Crystal record: Mg2SnGeO6 (C2/m)

This crystal was modelled from MgSiO3 (Cmcm) by replacing 50% of the Si by Ge in an ordered pattern, then replacing Si by Sn.

How was it computed?
The geometry is from r2SCAN (our DFT code, 500 eV cutoff) under symmetry constraints. Single-point runs followed with the hybrid HSE06 (our DFT code). Values from PBEsol (our DFT code) follow a separate relaxation.

Computing times, on virtual CPUs of a shared AMD EPYC server
Method | k-points | One run
r2SCAN (our DFT code) | 10×10×4 | 69 s on 1 CPU
PBEsol (our DFT code) | 10×10×4 | 48 s on 1 CPU
SCAN+rVV10 (VASP) | 10×10×4 | not given
r2SCAN+D3(BJ)-ATM (our DFT code) | 10×10×4 | 50 s on 1 CPU
HSE06 (our DFT code) | 6×6×2 | 69 s on 1 CPU
DD-r2SCANH (our DFT code) | 6×6×2 | 98 s on 1 CPU
One run is the wall time to compute the 10-atom cell from scratch, at fixed geometry with those k-points, plus any analysis of its bands, orbitals and charges, which differs between methods. One run of DD-r2SCANH (our DFT code) leaves out the run for its permittivity.

A machine-learned potential finds that this structure, once disturbed, distorts and gains at least 59 meV per atom.

Where are the atoms?
Monoclinic, C2/m (No. 12), with a = 9.563 Å, b = 2.907 Å, c = 7.204 Å, β = 94.1°
O 4i (0.089, 0, 0.242), 4i (0.359, 0, 0.416), 4i (0.372, 0, 0.049)
Mg 4i (0.739, 0, 0.228)
Ge 2a (0, 0, 0)
Sn 2c (0, 0, 1/2)

Mg has 7 O at 2.05 to 2.37 Å; Sn has 6 O at 2.04 to 2.10 Å; Ge has 6 O at 1.89 to 1.95 Å.

What does the calculation predict?
Property | Method and value
Band gap (eV) | r2SCAN gives 3.18, HSE06 gives 4.19, PBEsol gives 2.32
Formation energy (eV/atom) | r2SCAN gives −2.175, PBEsol gives −2.053
Volume per atom (Å³) | r2SCAN gives 9.99, PBEsol gives 10.05
Mean static permittivity | r2SCAN gives 18.2, PBEsol gives 19.4
Harmonic-mean electron mass (m_e) | r2SCAN gives 0.291, PBEsol gives 0.259
Mean electronic permittivity | r2SCAN gives 3.73, PBEsol gives 4.15

In r2SCAN the gap is nearly direct; the valence edge is mainly O p. The hybrid DD-r2SCANH in our DFT code disagrees on the band gap, giving 5.57 eV.

What is known of its stability?
At 0 K, r2SCAN finds no imaginary vibration at the zone centre, though PBEsol finds it unstable against strain.